Relaxed structures: BiO2

In BiO2, every Bi atom was replaced by Ti, Sn or Hf. Each began in the structure of BiO2, and the atoms and the lattice relaxed within its symmetry.

BiO2 (P42/mnm), unstable to distortion according to a learned potential, relaxed in PBEsol (GPAW):
{"group": "P4_2/mnm", "cell": {"a": 5.102, "c": 3.524}, "sites": [["Bi", "2b", 0, 0, 0.5], ["O", "4f", 0.1925, 0.1925, 0]]}

SnO2 (P42/mnm), held on the lattice of BiO2, relaxed in PBEsol (GPAW):
{"group": "P4_2/mnm", "cell": {"a": 5.102, "c": 3.524}, "sites": [["O", "4f", 0.1876, 0.1876, 0], ["Sn", "2b", 0, 0, 0.5]]}
